Relaxed structures: Ti2N2O

One point defect at a time was put into Ti2N2O: N vacancy (site 4 of 6); O vacancy (site 1 of 3); Ti vacancy (site 2 of 6). The perfect cell has 30 atoms. Its lattice was held, and the atoms relaxed.

Ti2N2O (P1), relaxed in r2SCAN:
30
Lattice="0 -6.0299 0 6.6386 -1.5075 0.0345 -1.3585 3.015 7.4775" pbc="T T T"
N 4.319 -4.522 0.288
N 4.319 -1.507 0.288
Ti 2.402 -4.522 0.966
Ti 2.402 -1.507 0.966
Ti 5.952 -4.522 1.585
Ti 5.952 -1.507 1.585
N 1.208 -3.015 2.035
N 1.208 0 2.035
N 5.634 -6.03 2.697
N 5.634 -3.015 2.697
O 3.232 -4.522 2.759
O 3.232 -1.507 2.759
Ti 1.181 -4.523 3.575
Ti 1.181 -1.508 3.575
Ti 3.963 -3.015 3.949
Ti 3.963 0 3.949
N 2.015 -3.015 4.591
N 2.015 0 4.591
O -0.201 -1.508 5.088
O -0.201 1.507 5.088
N 4.126 -4.522 5.279
N 4.126 -1.507 5.279
Ti -0.708 -3.016 6.146
Ti -0.708 -0.001 6.146
Ti 2.85 -3.015 6.532
Ti 2.85 0 6.532
N 0.991 -3.015 7.16
N 0.991 0 7.16
O 5.278 -3.015 7.447
O 5.278 0 7.447

Ti2N2O (started in P1), relaxed in PBEsol (doubtful: it relaxed to a cell whose proportions differ from the given one's by over 8%):
{"group": "Cm", "cell": {"a": 13.1, "b": 3.001, "c": 7.587, "beta": 100.19}, "sites": [["N", "2a", 0.0368, 0.5, 0.6428], ["N", "2a", 0.1204, 0, 0.2932], ["N", "2a", 0.1708, 0, 0.963], ["N", "2a", 0.2876, 0.5, 0.3883], ["N", "2a", 0.3278, 0.5, 0.046], ["N", "2a", 0.3794, 0.5, 0.7321], ["O", "2a", 0.0019, 0.5, 0.008], ["O", "2a", 0.2171, 0, 0.6313], ["O", "2a", 0.4509, 0, 0.3239], ["Ti", "2a", 0.0305, 0, 0.7938], ["Ti", "2a", 0.1443, 0.5, 0.472], ["Ti", "2a", 0.1955, 0.5, 0.1304], ["Ti", "2a", 0.3056, 0, 0.8717], ["Ti", "2a", 0.3626, 0, 0.5255], ["Ti", "2a", 0.4688, 0.5, 0.1781]]}

A neutral N vacancy (site 4 of 6) in Ti2N2O (P1), 30-atom cell, relaxed in r2SCAN:
29
Lattice="0 -6.0299 0 6.6386 -1.5075 0.0345 -1.3585 3.015 7.4775" pbc="T T T"
O 6.547 -3.106 0.044
N 4.286 -4.584 0.407
N 4.345 -1.457 0.382
Ti 2.369 -4.52 0.953
Ti 2.469 -1.511 0.96
Ti 6.007 -1.552 1.528
Ti 5.905 -4.497 1.565
N 1.255 -3.02 2.005
N 1.223 -0.013 2.108
N 5.664 -6.052 2.638
N 5.577 -3.023 2.688
O 3.151 -4.609 2.89
O 3.165 -1.441 2.898
Ti 1.049 -4.442 3.449
Ti 1.109 -1.596 3.451
Ti 3.788 -3.042 3.888
Ti 4.215 -0.009 4.004
N 1.839 -3.065 4.663
O -0.084 -1.28 4.998
O -0.34 1.431 4.976
N 4.146 -4.519 5.33
N 3.99 -1.472 5.361
Ti -0.426 -2.909 5.844
Ti -0.743 0.007 6.277
Ti 2.837 -3.02 6.456
Ti 3.069 -0.017 6.723
N 1.093 0.035 7.055
N 0.946 -3.049 7.168
O -1.234 -1.505 7.382

A neutral N vacancy (site 4 of 6) in Ti2N2O (P1), 30-atom cell, relaxed in PBEsol (doubtful: it relaxed to a cell whose proportions differ from the given one's by over 8%):
29
Lattice="0 -6.0021 0 6.5501 -1.5005 0.0162 -1.361 3.0011 7.4643" pbc="T T T"
N 4.224 -4.567 0.405
N 4.277 -1.451 0.393
Ti 2.337 -4.496 0.986
Ti 2.428 -1.512 0.999
Ti 5.975 -1.479 1.429
Ti 5.836 -4.484 1.508
N 1.259 -2.988 2
N 1.281 -0.008 2.103
N 5.589 -6.02 2.595
N 5.551 -2.973 2.598
O 3.128 -4.507 2.932
O 3.133 -1.489 2.929
Ti 1.048 -4.409 3.449
Ti 1.062 -1.586 3.441
Ti 4.049 -2.983 3.925
Ti 4.127 0.009 3.973
N 1.637 -3.018 4.716
O -0.385 -1.323 4.888
O -0.4 1.344 4.907
N 4.026 -4.508 5.334
N 3.83 -1.465 5.355
Ti -0.358 -2.986 5.792
Ti -0.72 -0.023 6.29
Ti 2.754 -3.004 6.424
Ti 3.021 -0.014 6.682
N 1.054 0.02 6.981
N 0.894 -3.039 7.172
O -1.246 -1.486 7.445
O 5.117 -0.078 7.448

A neutral O vacancy (site 1 of 3) in Ti2N2O (P1), 30-atom cell, relaxed in r2SCAN:
29
Lattice="0 -6.0299 0 6.6386 -1.5075 0.0345 -1.3585 3.015 7.4775" pbc="T T T"
N 4.318 -1.509 0.334
N 4.207 -4.555 0.393
Ti 2.27 -4.526 0.836
Ti 2.452 -1.524 0.973
Ti 5.981 -1.548 1.547
Ti 5.893 -4.537 1.568
N 1.293 -3.067 2.048
N 1.273 0.017 2.054
N 5.596 -6.061 2.642
N 5.548 -3.041 2.646
O 3.276 -1.5 2.847
Ti 1.142 -4.531 3.577
Ti 1.291 -1.5 3.597
Ti 4.045 -2.962 3.998
Ti 4.115 -0.055 4.021
N 2.027 -3.051 4.589
N 2.09 0.048 4.568
O -0.24 -1.423 4.995
O -0.338 1.511 5.01
N 4.114 -4.51 5.35
N 4.068 -1.528 5.398
Ti -0.652 -2.891 6.001
Ti -0.762 0.103 6.269
Ti 2.823 -3.032 6.506
Ti 2.88 -0.006 6.509
N 0.941 -3.094 7.109
N 0.989 0.04 7.067
O -1.274 -1.506 7.424
O 5.222 -0.06 7.504

A neutral O vacancy (site 1 of 3) in Ti2N2O (P1), 30-atom cell, relaxed in PBEsol (doubtful: it relaxed to a cell whose proportions differ from the given one's by over 8%):
29
Lattice="0 -6.0021 0 6.5501 -1.5005 0.0162 -1.361 3.0011 7.4643" pbc="T T T"
N 4.141 -4.531 0.43
N 4.261 -1.491 0.36
Ti 2.226 -4.501 0.804
Ti 2.424 -1.517 0.972
Ti 5.814 -4.515 1.545
Ti 5.914 -1.54 1.51
N 1.315 -3.056 2.022
N 1.297 0.029 2.028
N 5.549 -6.034 2.628
N 5.531 -3.022 2.644
O 3.243 -1.504 2.856
Ti 1.086 -4.513 3.55
Ti 1.238 -1.501 3.561
Ti 4.029 -2.93 4.01
Ti 4.064 -0.076 4.019
N 2.041 0.062 4.529
N 1.95 -3.041 4.576
O -0.322 -1.396 4.958
O -0.403 1.479 4.972
N 4.006 -4.485 5.368
N 3.948 -1.519 5.405
Ti -0.631 -2.906 5.947
Ti -0.788 0.075 6.299
Ti 2.78 -3.017 6.47
Ti 2.854 0.008 6.481
N 0.965 0.05 7
N 0.902 -3.085 7.074
O -1.282 -1.498 7.417
O 5.118 -0.046 7.475
